Relaxed structures: La2Y2N3F3

In La2Y2N3F3, every Y atom was replaced by Sc, In or Lu. Each began in the structure of La2Y2N3F3, and the atoms and the lattice relaxed within its symmetry.

La2Y2N3F3 (Pm), relaxed in r2SCAN (VASP):
{"group": "Pm", "cell": {"a": 6.115, "b": 3.756, "c": 7.045, "beta": 91.79}, "sites": [["F", "1a", 0.3574, 0, 0.3713], ["F", "1a", 0.7569, 0, 0.6444], ["F", "1b", 0.0038, 0.5, 0.4484], ["La", "1a", 0.1972, 0, 0.6911], ["La", "1b", 0.2376, 0.5, 0.1409], ["N", "1a", 0.9779, 0, 0.0122], ["N", "1b", 0.3651, 0.5, 0.8167], ["N", "1b", 0.624, 0.5, 0.1793], ["Y", "1a", 0.747, 0, 0.3053], ["Y", "1b", 0.7332, 0.5, 0.8906]]}

La2Sc2N3F3 (Pm), unstable to distortion according to a learned potential, relaxed in PBEsol (VASP):
{"group": "Pm", "cell": {"a": 5.832, "b": 3.631, "c": 7.017, "beta": 93.51}, "sites": [["F", "1a", 0.3674, 0, 0.3686], ["F", "1a", 0.7625, 0, 0.6064], ["F", "1b", 0.0259, 0.5, 0.445], ["La", "1a", 0.1915, 0, 0.6866], ["La", "1b", 0.2273, 0.5, 0.1424], ["N", "1a", 0.9534, 0, 0.0021], ["N", "1b", 0.376, 0.5, 0.8311], ["N", "1b", 0.6365, 0.5, 0.192], ["Sc", "1a", 0.7355, 0, 0.3044], ["Sc", "1b", 0.7241, 0.5, 0.9214]]}

La2In2N3F3 (Pm), relaxed in PBEsol (VASP):
{"group": "Pm", "cell": {"a": 5.627, "b": 3.723, "c": 7.592, "beta": 91.4}, "sites": [["F", "1a", 0.2997, 0, 0.322], ["F", "1a", 0.665, 0, 0.5941], ["F", "1b", 0.0662, 0.5, 0.5176], ["In", "1a", 0.7214, 0, 0.3214], ["In", "1b", 0.7413, 0.5, 0.9167], ["La", "1a", 0.2338, 0, 0.6876], ["La", "1b", 0.2049, 0.5, 0.124], ["N", "1a", 0.9758, 0, 0.9526], ["N", "1b", 0.3836, 0.5, 0.8537], ["N", "1b", 0.7082, 0.5, 0.2104]]}

La2Lu2N3F3 (Pm), relaxed in PBEsol (VASP):
{"group": "Pm", "cell": {"a": 5.99, "b": 3.689, "c": 6.977, "beta": 92.17}, "sites": [["F", "1a", 0.3628, 0, 0.3719], ["F", "1a", 0.7583, 0, 0.6371], ["F", "1b", 0.0086, 0.5, 0.4462], ["La", "1a", 0.1945, 0, 0.6893], ["La", "1b", 0.2352, 0.5, 0.1414], ["Lu", "1a", 0.7458, 0, 0.3034], ["Lu", "1b", 0.7321, 0.5, 0.8983], ["N", "1a", 0.9686, 0, 0.0099], ["N", "1b", 0.3682, 0.5, 0.8205], ["N", "1b", 0.6259, 0.5, 0.182]]}

La2In2N3F3 (Pm), held on the lattice of La2Y2N3F3, relaxed in r2SCAN (VASP):
{"group": "Pm", "cell": {"a": 6.115, "b": 3.756, "c": 7.045, "beta": 91.78}, "sites": [["F", "1a", 0.3218, 0, 0.3468], ["F", "1a", 0.7833, 0, 0.6019], ["F", "1b", 0.062, 0.5, 0.4682], ["In", "1a", 0.7311, 0, 0.301], ["In", "1b", 0.7205, 0.5, 0.9193], ["La", "1a", 0.1973, 0, 0.6809], ["La", "1b", 0.2205, 0.5, 0.1419], ["N", "1a", 0.9563, 0, 0.9937], ["N", "1b", 0.3811, 0.5, 0.8288], ["N", "1b", 0.626, 0.5, 0.2175]]}

La2In2N3F3 (Pm), held on the lattice of La2Y2N3F3, relaxed in PBEsol (VASP):
{"group": "Pm", "cell": {"a": 6.045, "b": 3.734, "c": 6.992, "beta": 91.64}, "sites": [["F", "1a", 0.32, 0, 0.3455], ["F", "1a", 0.7816, 0, 0.6053], ["F", "1b", 0.0613, 0.5, 0.4701], ["In", "1a", 0.735, 0, 0.3003], ["In", "1b", 0.721, 0.5, 0.9174], ["La", "1a", 0.1963, 0, 0.6805], ["La", "1b", 0.2187, 0.5, 0.1419], ["N", "1a", 0.96, 0, 0.9929], ["N", "1b", 0.3793, 0.5, 0.8285], ["N", "1b", 0.6266, 0.5, 0.2175]]}
